Relaxed structures: MgPd2Ag

In MgPd2Ag, a fraction x of the Ag atoms was replaced by Au. Every composition used one cell of 12 atoms with 3 of these sites, and the atoms and the lattice relaxed.

MgPd2Ag (C2/m), relaxed in r2SCAN (our DFT code):
{"group": "C2/m", "cell": {"a": 5.893, "b": 5.888, "c": 3.645, "beta": 90.04}, "sites": [["Ag", "2b", 0, 0.5, 0], ["Mg", "2a", 0, 0, 0], ["Pd", "4f", 0.25, 0.25, 0.5]]}

MgPd2Ag (C2/m), relaxed in PBEsol (our DFT code):
{"group": "C2/m", "cell": {"a": 5.784, "b": 5.782, "c": 3.702, "beta": 90.02}, "sites": [["Ag", "2b", 0, 0.5, 0], ["Mg", "2a", 0, 0, 0], ["Pd", "4f", 0.25, 0.25, 0.5]]}

MgPd2Ag (C2/m), relaxed in SG4 (VASP):
{"group": "C2/m", "cell": {"a": 5.782, "b": 5.781, "c": 3.704, "beta": 90.01}, "sites": [["Ag", "2b", 0, 0.5, 0], ["Mg", "2a", 0, 0, 0], ["Pd", "4f", 0.25, 0.25, 0.5]]}

MgPd2Ag (C2/m), relaxed in r2SCAN+D3(BJ) (our DFT code):
{"group": "C2/m", "cell": {"a": 5.847, "b": 5.845, "c": 3.621, "beta": 90.03}, "sites": [["Ag", "2b", 0, 0.5, 0], ["Mg", "2a", 0, 0, 0], ["Pd", "4f", 0.25, 0.25, 0.5]]}

MgPd2Ag (C2/m), relaxed in HSE06 (our DFT code):
{"group": "C2/m", "cell": {"a": 5.949, "b": 5.948, "c": 3.618, "beta": 90.1}, "sites": [["Ag", "2b", 0, 0.5, 0], ["Mg", "2a", 0, 0, 0], ["Pd", "4f", 0.25, 0.25, 0.5]]}

Mg3Pd6Ag2Au (C2/m), relaxed in PBEsol (our DFT code):
{"group": "C2/m", "cell": {"a": 9.44, "b": 5.754, "c": 6.865, "beta": 94.54}, "sites": [["Ag", "4i", 0.166, 0.5, 0.1654], ["Au", "2c", 0, 0, 0.5], ["Mg", "2d", 0, 0.5, 0.5], ["Mg", "4i", 0.1653, 0, 0.1681], ["Pd", "4f", 0.25, 0.25, 0.5], ["Pd", "8j", 0.0842, 0.2502, 0.8337]]}

Mg3Pd6Ag2Au (C2/m), relaxed in SG4 (VASP):
{"group": "C2/m", "cell": {"a": 9.441, "b": 5.75, "c": 6.863, "beta": 94.45}, "sites": [["Ag", "4i", 0.166, 0.5, 0.1653], ["Au", "2c", 0, 0, 0.5], ["Mg", "2d", 0, 0.5, 0.5], ["Mg", "4i", 0.1653, 0, 0.1681], ["Pd", "4f", 0.25, 0.25, 0.5], ["Pd", "8j", 0.0841, 0.2502, 0.8335]]}

Mg3Pd6Ag2Au (C2/m), relaxed in r2SCAN+D3(BJ) (our DFT code):
{"group": "C2/m", "cell": {"a": 9.379, "b": 5.797, "c": 6.87, "beta": 95.79}, "sites": [["Ag", "4i", 0.165, 0.5, 0.1659], ["Au", "2c", 0, 0, 0.5], ["Mg", "2d", 0, 0.5, 0.5], ["Mg", "4i", 0.1642, 0, 0.1686], ["Pd", "4f", 0.25, 0.25, 0.5], ["Pd", "8j", 0.0853, 0.2503, 0.8341]]}

Mg3Pd6Ag2Au (C2/m), relaxed in HSE06 (our DFT code):
{"group": "C2/m", "cell": {"a": 9.413, "b": 5.91, "c": 6.95, "beta": 97.23}, "sites": [["Ag", "4i", 0.1648, 0.5, 0.1656], ["Au", "2c", 0, 0, 0.5], ["Mg", "2d", 0, 0.5, 0.5], ["Mg", "4i", 0.1643, 0, 0.1689], ["Pd", "4f", 0.25, 0.25, 0.5], ["Pd", "8j", 0.0852, 0.2498, 0.8336]]}

Mg3Pd6AgAu2 (C2/m), relaxed in PBEsol (our DFT code):
{"group": "C2/m", "cell": {"a": 9.488, "b": 5.722, "c": 6.864, "beta": 93.6}, "sites": [["Ag", "2b", 0, 0.5, 0], ["Au", "4i", 0.1674, 0, 0.6684], ["Mg", "2a", 0, 0, 0], ["Mg", "4i", 0.168, 0.5, 0.6649], ["Pd", "4e", 0.25, 0.25, 0], ["Pd", "8j", 0.0825, 0.2501, 0.3331]]}

Mg3Pd6AgAu2 (C2/m), relaxed in r2SCAN+D3(BJ) (our DFT code):
{"group": "C2/m", "cell": {"a": 9.436, "b": 5.76, "c": 6.868, "beta": 94.72}, "sites": [["Ag", "2b", 0, 0.5, 0], ["Au", "4i", 0.1682, 0, 0.6681], ["Mg", "2a", 0, 0, 0], ["Mg", "4i", 0.1688, 0.5, 0.6644], ["Pd", "4e", 0.25, 0.25, 0], ["Pd", "8j", 0.0816, 0.2501, 0.3326]]}

MgPd2Au (C2/m), relaxed in r2SCAN (our DFT code):
{"group": "C2/m", "cell": {"a": 5.778, "b": 5.773, "c": 3.797, "beta": 90.04}, "sites": [["Au", "2b", 0, 0.5, 0], ["Mg", "2a", 0, 0, 0], ["Pd", "4f", 0.25, 0.25, 0.5]]}

MgPd2Au (C2/m), relaxed in PBEsol (our DFT code):
{"group": "C2/m", "cell": {"a": 5.683, "b": 5.683, "c": 3.84, "beta": 90.04}, "sites": [["Au", "2b", 0, 0.5, 0], ["Mg", "2a", 0, 0, 0], ["Pd", "4f", 0.25, 0.25, 0.5]]}

MgPd2Au (C2/m), relaxed in SG4 (VASP):
{"group": "C2/m", "cell": {"a": 5.675, "b": 5.675, "c": 3.843, "beta": 90.05}, "sites": [["Au", "2b", 0, 0.5, 0], ["Mg", "2a", 0, 0, 0], ["Pd", "4f", 0.25, 0.25, 0.5]]}

MgPd2Au (C2/m), relaxed in r2SCAN+D3(BJ) (our DFT code):
{"group": "C2/m", "cell": {"a": 5.721, "b": 5.717, "c": 3.794, "beta": 90.02}, "sites": [["Au", "2b", 0, 0.5, 0], ["Mg", "2a", 0, 0, 0], ["Pd", "4f", 0.25, 0.25, 0.5]]}

MgPd2Au (C2/m), relaxed in HSE06 (our DFT code):
{"group": "C2/m", "cell": {"a": 5.847, "b": 5.839, "c": 3.736, "beta": 90.09}, "sites": [["Au", "2b", 0, 0.5, 0], ["Mg", "2a", 0, 0, 0], ["Pd", "4f", 0.25, 0.25, 0.5]]}
